Relaxed structures: TaNbC2

The Nb and Ta atoms of TaNbC2 were arranged in different patterns on the sites that they share. All patterns used one cell of 16 atoms with 8 of these sites, and the atoms and the lattice relaxed.

TaNbC2 (P-1), relaxed in PBEsol (VASP):
{"group": "P-1", "cell": {"a": 3.144, "b": 5.442, "c": 5.448, "alpha": 80.4, "beta": 89.97, "gamma": 73.22}, "sites": [["C", "1a", 0, 0, 0], ["C", "1f", 0.5, 0, 0.5], ["C", "2i", 0.2507, 0.4987, 0.7467], ["Nb", "2i", 0.374, 0.2531, 0.1234], ["Ta", "2i", 0.1239, 0.751, 0.3741]]}

TaNbC2 (P2/m), relaxed in PBEsol (VASP):
{"group": "P2/m", "cell": {"a": 3.144, "b": 3.143, "c": 4.446, "beta": 90.04}, "sites": [["C", "1a", 0, 0, 0], ["C", "1h", 0.5, 0.5, 0.5], ["Nb", "1c", 0, 0, 0.5], ["Ta", "1e", 0.5, 0.5, 0]]}

TaNbC2 (C2), relaxed in PBEsol (VASP):
{"group": "C2", "cell": {"a": 10.894, "b": 6.287, "c": 5.444, "beta": 109.47}, "sites": [["C", "4c", 0.1244, 0.379, 0.7491], ["C", "4c", 0.125, 0.6265, 0.2523], ["C", "4c", 0.1251, 0.8765, 0.7477], ["C", "4c", 0.1256, 0.1291, 0.251], ["Nb", "2a", 0, 0.8785, 0], ["Nb", "2b", 0, 0.127, 0.5], ["Nb", "4c", 0.2495, 0.1279, 0.9982], ["Ta", "2a", 0, 0.3774, 0], ["Ta", "2b", 0, 0.6282, 0.5], ["Ta", "4c", 0.2495, 0.8777, 0.498]]}
